Monoclinic Mg3Zn3SSe5 from first principles

Mg3Zn3SSe5 was modelled from Zn6SSe5 (Cm; itself made from ZnSe by substitution) by making a 1 + 1 superlattice of Zn and Mg (001) planes ({111} on the underlying cubic axes).

The geometry is from r2SCAN (VASP, 450 eV cutoff) under symmetry constraints. Single-point runs followed with the hybrid HSE06@PBE (GPAW). Values from PBE (VASP) follow a separate relaxation.

Computing times, on virtual CPUs of a shared server
Method | k-points | One run
r2SCAN (VASP) | 4×4×4 | not given
r2SCAN (GPAW) | 4×4×4 | 7.3 min on 6 CPUs
PBE (VASP) | 4×4×4 | not given
GLLB-SC (GPAW) | 4×4×4 | 3.2 min on 2 CPUs
HSE06@PBE (GPAW) | 3×2×3 | 3.2 min on 4 CPUs
One run is the wall time to compute the 12-atom cell from scratch, at fixed geometry with those k-points, plus any analysis of its bands, orbitals and charges, which differs between methods.

The formation energy's elemental references include the S8 molecule.

data_Mg3Zn3SSe5
_symmetry_space_group_name_H-M 'Cm'
_symmetry_Int_Tables_number 8
_cell_length_a 7.035
_cell_length_b 12.191
_cell_length_c 7.07
_cell_angle_alpha 90
_cell_angle_beta 109.33
_cell_angle_gamma 90
loop_
_atom_site_label
_atom_site_fract_x
_atom_site_fract_y
_atom_site_fract_z
S1 0.5384 0 0.6156
Mg1 0.1665 0.167 0.0012
Zn1 0.1622 0.3393 0.5019
Mg2 0.663 0 0.986
Zn2 0.1781 0 0.5036
Se1 0.0456 0.3355 0.1348
Se2 0.039 0.1671 0.6168
Se3 0.0439 0 0.1357

At 0 K, the machine-learned potential PET-OMat-S finds no imaginary vibration at the zone centre.

Property | r2SCAN | HSE06@PBE | PBE
Band gap (eV) | 2.30 | 2.69 | 1.62
Formation energy (eV/atom) | −1.154 | n/a | −0.975
Volume per atom (Å³) | 23.84 | n/a | 24.59
Harmonic-mean electron mass (m_e) | 0.173 | n/a | 0.142
Harmonic-mean hole mass (m_e) | 0.42 | n/a | 0.36

In r2SCAN the gap is direct; the valence edge is mainly Se p; the conduction edge is mainly Zn s and Se s.